Relaxed structures: Pb4SnS3Se2

In Pb4SnS3Se2 at 1 GPa, every Pb atom was replaced by Ge or Cd. Each began in the structure of Pb4SnS3Se2, and the atoms and the lattice relaxed at 1 GPa within its symmetry.

Ge4SnS3Se2 (I4/mmm), at 1 GPa, relaxed in r2SCAN (VASP):
{"group": "I4/mmm", "cell": {"a": 3.927, "c": 28.052}, "sites": [["Ge", "4e", 0, 0, 0.1992], ["Ge", "4e", 0, 0, 0.3929], ["S", "2b", 0, 0, 0.5], ["S", "4e", 0, 0, 0.3032], ["Se", "4e", 0, 0, 0.1058], ["Sn", "2a", 0, 0, 0]]}

Ge4SnS3Se2 (I4/mmm), at 1 GPa, relaxed in PBEsol (VASP):
{"group": "I4/mmm", "cell": {"a": 3.885, "c": 27.509}, "sites": [["Ge", "4e", 0, 0, 0.2029], ["Ge", "4e", 0, 0, 0.3957], ["S", "2b", 0, 0, 0.5], ["S", "4e", 0, 0, 0.3001], ["Se", "4e", 0, 0, 0.1051], ["Sn", "2a", 0, 0, 0]]}

Ge4SnS3Se2 (I4/mmm), at 1 GPa, relaxed in LDA (CP2K):
{"group": "I4/mmm", "cell": {"a": 3.854, "c": 27.275}, "sites": [["Ge", "4e", 0, 0, 0.203], ["Ge", "4e", 0, 0, 0.396], ["S", "2b", 0, 0, 0.5], ["S", "4e", 0, 0, 0.2998], ["Se", "4e", 0, 0, 0.1049], ["Sn", "2a", 0, 0, 0]]}

Cd4SnS3Se2 (I4/mmm), at 1 GPa, relaxed in r2SCAN (VASP):
{"group": "I4/mmm", "cell": {"a": 3.962, "c": 27.979}, "sites": [["Cd", "4e", 0, 0, 0.204], ["Cd", "4e", 0, 0, 0.3966], ["S", "2b", 0, 0, 0.5], ["S", "4e", 0, 0, 0.2986], ["Se", "4e", 0, 0, 0.1041], ["Sn", "2a", 0, 0, 0]]}

Cd4SnS3Se2 (I4/mmm), at 1 GPa, relaxed in PBEsol (VASP):
{"group": "I4/mmm", "cell": {"a": 3.921, "c": 27.692}, "sites": [["Cd", "4e", 0, 0, 0.2041], ["Cd", "4e", 0, 0, 0.397], ["S", "2b", 0, 0, 0.5], ["S", "4e", 0, 0, 0.2988], ["Se", "4e", 0, 0, 0.1038], ["Sn", "2a", 0, 0, 0]]}

Cd4SnS3Se2 (I4/mmm), at 1 GPa, relaxed in LDA (CP2K):
{"group": "I4/mmm", "cell": {"a": 3.894, "c": 27.529}, "sites": [["Cd", "4e", 0, 0, 0.2039], ["Cd", "4e", 0, 0, 0.3973], ["S", "2b", 0, 0, 0.5], ["S", "4e", 0, 0, 0.299], ["Se", "4e", 0, 0, 0.1034], ["Sn", "2a", 0, 0, 0]]}
